Relaxed structures: NiSi2

In NiSi2, a fraction x of the Ni atoms was replaced by Pd. Every composition used one cell of 12 atoms with 4 of these sites, and the atoms and the lattice relaxed.

NiSi2 (Fm-3m), relaxed in LDA (VASP):
{"group": "Fm-3m", "cell": {"a": 5.367}, "sites": [["Ni", "4a", 0, 0, 0], ["Si", "8c", 0.25, 0.25, 0.25]]}

NiSi2 (Fm-3m), relaxed in MS0 (VASP):
{"group": "Fm-3m", "cell": {"a": 5.39}, "sites": [["Ni", "4a", 0, 0, 0], ["Si", "8c", 0.25, 0.25, 0.25]]}

Ni3PdSi8 (Pm-3m), relaxed in MS0 (VASP):
{"group": "Pm-3m", "cell": {"a": 5.488}, "sites": [["Ni", "3c", 0, 0.5, 0.5], ["Pd", "1a", 0, 0, 0], ["Si", "8g", 0.2583, 0.2583, 0.2583]]}

Ni3PdSi8 (Pm-3m), relaxed in HSE06 (our DFT code):
{"group": "Pm-3m", "cell": {"a": 5.484}, "sites": [["Ni", "3c", 0, 0.5, 0.5], ["Pd", "1a", 0, 0, 0], ["Si", "8g", 0.2581, 0.2581, 0.2581]]}

NiPdSi4 (P4/mmm), relaxed in LDA (VASP):
{"group": "P4/mmm", "cell": {"a": 3.859, "c": 5.744}, "sites": [["Ni", "1d", 0.5, 0.5, 0.5], ["Pd", "1a", 0, 0, 0], ["Si", "4i", 0, 0.5, 0.2679]]}

NiPdSi4 (P4/mmm), relaxed in MS0 (VASP):
{"group": "P4/mmm", "cell": {"a": 3.891, "c": 5.734}, "sites": [["Ni", "1d", 0.5, 0.5, 0.5], ["Pd", "1a", 0, 0, 0], ["Si", "4i", 0, 0.5, 0.2671]]}

NiPdSi4 (P4/mmm), relaxed in r2SCAN+rVV10 (our DFT code):
{"group": "P4/mmm", "cell": {"a": 3.822, "c": 5.902}, "sites": [["Ni", "1d", 0.5, 0.5, 0.5], ["Pd", "1a", 0, 0, 0], ["Si", "4i", 0, 0.5, 0.2687]]}

NiPdSi4 (P4/mmm), relaxed in HSE06 (our DFT code):
{"group": "P4/mmm", "cell": {"a": 3.809, "c": 5.941}, "sites": [["Ni", "1d", 0.5, 0.5, 0.5], ["Pd", "1a", 0, 0, 0], ["Si", "4i", 0, 0.5, 0.2683]]}

NiPd3Si8 (Pm-3m), relaxed in MS0 (VASP):
{"group": "Pm-3m", "cell": {"a": 5.668}, "sites": [["Ni", "1b", 0.5, 0.5, 0.5], ["Pd", "3d", 0, 0, 0.5], ["Si", "8g", 0.2588, 0.2588, 0.2588]]}

NiPd3Si8 (Pm-3m), relaxed in HSE06 (our DFT code):
{"group": "Pm-3m", "cell": {"a": 5.667}, "sites": [["Ni", "1b", 0.5, 0.5, 0.5], ["Pd", "3d", 0, 0, 0.5], ["Si", "8g", 0.2593, 0.2593, 0.2593]]}

PdSi2 (Fm-3m), relaxed in MS0 (VASP):
{"group": "Fm-3m", "cell": {"a": 5.757}, "sites": [["Pd", "4a", 0, 0, 0], ["Si", "8c", 0.25, 0.25, 0.25]]}

PdSi2 (Fm-3m), relaxed in r2SCAN+rVV10 (our DFT code):
{"group": "Fm-3m", "cell": {"a": 5.758}, "sites": [["Pd", "4a", 0, 0, 0], ["Si", "8c", 0.25, 0.25, 0.25]]}

PdSi2 (Fm-3m), relaxed in HSE06 (our DFT code):
{"group": "Fm-3m", "cell": {"a": 5.757}, "sites": [["Pd", "4a", 0, 0, 0], ["Si", "8c", 0.25, 0.25, 0.25]]}
